Relaxed structures: Pt3Al

In Pt3Al, one Pt atom in 24 (site 3 of 3) was replaced by Be, Ca or Rh. All runs used one cell of 32 atoms, in which the atoms and the lattice relaxed.

Be substituting for Pt (site 3 of 3) in Pt3Al (P4/mbm), 1 in 24, relaxed in r2SCAN:
{"group": "Imm2", "cell": {"a": 7.596, "b": 15.798, "c": 7.776}, "sites": [["Al", "4d", 0, 0.1208, 0.0042], ["Al", "4d", 0, 0.1252, 0.4974], ["Al", "4d", 0, 0.383, 0.4982], ["Al", "4d", 0, 0.384, 0.0009], ["Be", "2a", 0, 0, 0.7506], ["Pt", "2a", 0, 0, 0.2319], ["Pt", "2b", 0, 0.5, 0.2323], ["Pt", "2b", 0, 0.5, 0.7665], ["Pt", "4c", 0.2159, 0, 0.508], ["Pt", "4c", 0.2482, 0.5, 0.4913], ["Pt", "4d", 0, 0.2522, 0.3061], ["Pt", "4d", 0, 0.2538, 0.6952], ["Pt", "8e", 0.1931, 0.2527, 0.0016], ["Pt", "8e", 0.2346, 0.1244, 0.7526], ["Pt", "8e", 0.2495, 0.1252, 0.2499]]}

Be substituting for Pt (site 3 of 3) in Pt3Al (P4/mbm), 1 in 24, relaxed in PBEsol:
{"group": "Imm2", "cell": {"a": 7.562, "b": 15.716, "c": 7.753}, "sites": [["Al", "4d", 0, 0.1175, 0.9987], ["Al", "4d", 0, 0.1189, 0.5017], ["Al", "4d", 0, 0.3735, 0.5028], ["Al", "4d", 0, 0.3786, 0.996], ["Be", "2b", 0, 0.5, 0.249], ["Pt", "2a", 0, 0, 0.2327], ["Pt", "2a", 0, 0, 0.7682], ["Pt", "2b", 0, 0.5, 0.7689], ["Pt", "4c", 0.2158, 0.5, 0.4925], ["Pt", "4c", 0.2462, 0, 0.508], ["Pt", "4d", 0, 0.2466, 0.2962], ["Pt", "4d", 0, 0.2481, 0.7026], ["Pt", "8e", 0.2013, 0.2479, 0.9986], ["Pt", "8e", 0.2357, 0.376, 0.2475], ["Pt", "8e", 0.2495, 0.3751, 0.7498]]}

Be substituting for Pt (site 3 of 3) in Pt3Al (P4/mbm), 1 in 24, relaxed in HSE06:
{"group": "Imm2", "cell": {"a": 7.582, "b": 15.707, "c": 7.776}, "sites": [["Al", "4d", 0, 0.1225, 0.0051], ["Al", "4d", 0, 0.1282, 0.4968], ["Al", "4d", 0, 0.3808, 0.4982], ["Al", "4d", 0, 0.3818, 0.0017], ["Be", "2a", 0, 0, 0.75], ["Pt", "2a", 0, 0, 0.2257], ["Pt", "2b", 0, 0.5, 0.227], ["Pt", "2b", 0, 0.5, 0.7726], ["Pt", "4c", 0.2101, 0, 0.5074], ["Pt", "4c", 0.2422, 0.5, 0.4918], ["Pt", "4d", 0, 0.2524, 0.2974], ["Pt", "4d", 0, 0.2542, 0.704], ["Pt", "8e", 0.2016, 0.2526, 0.0016], ["Pt", "8e", 0.2331, 0.1235, 0.7531], ["Pt", "8e", 0.2493, 0.1244, 0.2503]]}

Be substituting for Pt (site 3 of 3) in Pt3Al (P4/mbm), 1 in 24, relaxed in HISS (doubtful: this method may have relaxed the cell to another structure than the given one):
{"group": "Imm2", "cell": {"a": 7.609, "b": 15.589, "c": 7.734}, "sites": [["Al", "4d", 0, 0.1292, 0.0045], ["Al", "4d", 0, 0.1339, 0.4967], ["Al", "4d", 0, 0.3726, 0.0032], ["Al", "4d", 0, 0.3736, 0.4976], ["Be", "2a", 0, 0, 0.7535], ["Pt", "2a", 0, 0, 0.2024], ["Pt", "2b", 0, 0.5, 0.2073], ["Pt", "2b", 0, 0.5, 0.7956], ["Pt", "4c", 0.1929, 0, 0.5055], ["Pt", "4c", 0.2194, 0.5, 0.4938], ["Pt", "4d", 0, 0.252, 0.2619], ["Pt", "4d", 0, 0.2548, 0.7401], ["Pt", "8e", 0.2309, 0.1214, 0.7551], ["Pt", "8e", 0.2386, 0.2512, 0.0021], ["Pt", "8e", 0.2495, 0.1223, 0.2514]]}

Rh substituting for Pt (site 3 of 3) in Pt3Al (P4/mbm), 1 in 24, relaxed in r2SCAN:
{"group": "Imm2", "cell": {"a": 7.745, "b": 15.724, "c": 7.725}, "sites": [["Al", "4d", 0, 0.1168, 0.0031], ["Al", "4d", 0, 0.1169, 0.4957], ["Al", "4d", 0, 0.3822, 0.4997], ["Al", "4d", 0, 0.3824, 0.9997], ["Pt", "2a", 0, 0, 0.7371], ["Pt", "2b", 0, 0.5, 0.2623], ["Pt", "2b", 0, 0.5, 0.7371], ["Pt", "4c", 0.2363, 0, 0.0005], ["Pt", "4c", 0.2391, 0.5, 0.9989], ["Pt", "4d", 0, 0.2494, 0.8131], ["Pt", "4d", 0, 0.2502, 0.1885], ["Pt", "8e", 0.1878, 0.2499, 0.5006], ["Pt", "8e", 0.2487, 0.1267, 0.2502], ["Pt", "8e", 0.2497, 0.3731, 0.2501], ["Rh", "2a", 0, 0, 0.2616]]}

Rh substituting for Pt (site 3 of 3) in Pt3Al (P4/mbm), 1 in 24, relaxed in PBEsol:
{"group": "Imm2", "cell": {"a": 7.709, "b": 15.678, "c": 7.684}, "sites": [["Al", "4d", 0, 0.1173, 0.0031], ["Al", "4d", 0, 0.1174, 0.4958], ["Al", "4d", 0, 0.3815, 0.4998], ["Al", "4d", 0, 0.3818, 0.9997], ["Pt", "2a", 0, 0, 0.7373], ["Pt", "2b", 0, 0.5, 0.2623], ["Pt", "2b", 0, 0.5, 0.7373], ["Pt", "4c", 0.2366, 0, 0.0006], ["Pt", "4c", 0.239, 0.5, 0.999], ["Pt", "4d", 0, 0.2494, 0.809], ["Pt", "4d", 0, 0.2501, 0.1924], ["Pt", "8e", 0.1919, 0.2498, 0.5005], ["Pt", "8e", 0.249, 0.1265, 0.2501], ["Pt", "8e", 0.2499, 0.3733, 0.2501], ["Rh", "2a", 0, 0, 0.2616]]}

Rh substituting for Pt (site 3 of 3) in Pt3Al (P4/mbm), 1 in 24, relaxed in HSE06:
{"group": "Imm2", "cell": {"a": 7.736, "b": 15.641, "c": 7.711}, "sites": [["Al", "4d", 0, 0.1177, 0.0034], ["Al", "4d", 0, 0.1177, 0.4955], ["Al", "4d", 0, 0.3813, 0.4998], ["Al", "4d", 0, 0.3817, 0.9994], ["Pt", "2a", 0, 0, 0.7367], ["Pt", "2b", 0, 0.5, 0.2632], ["Pt", "2b", 0, 0.5, 0.7364], ["Pt", "4c", 0.2353, 0, 0.0006], ["Pt", "4c", 0.2388, 0.5, 0.999], ["Pt", "4d", 0, 0.2494, 0.8102], ["Pt", "4d", 0, 0.2504, 0.1914], ["Pt", "8e", 0.1908, 0.2499, 0.5006], ["Pt", "8e", 0.2483, 0.1265, 0.2502], ["Pt", "8e", 0.2497, 0.3734, 0.25], ["Rh", "2a", 0, 0, 0.2622]]}

Rh substituting for Pt (site 3 of 3) in Pt3Al (P4/mbm), 1 in 24, relaxed in HISS:
{"group": "Imm2", "cell": {"a": 7.716, "b": 15.562, "c": 7.693}, "sites": [["Al", "4d", 0, 0.118, 0.0033], ["Al", "4d", 0, 0.1182, 0.4958], ["Al", "4d", 0, 0.3811, 0.4999], ["Al", "4d", 0, 0.3813, 0.9992], ["Pt", "2a", 0, 0, 0.7384], ["Pt", "2b", 0, 0.5, 0.2619], ["Pt", "2b", 0, 0.5, 0.7379], ["Pt", "4c", 0.2365, 0, 0.0007], ["Pt", "4c", 0.2405, 0.5, 0.9989], ["Pt", "4d", 0, 0.2493, 0.8085], ["Pt", "4d", 0, 0.2504, 0.1931], ["Pt", "8e", 0.1925, 0.25, 0.5006], ["Pt", "8e", 0.2481, 0.1265, 0.2502], ["Pt", "8e", 0.2496, 0.3735, 0.2498], ["Rh", "2a", 0, 0, 0.2608]]}
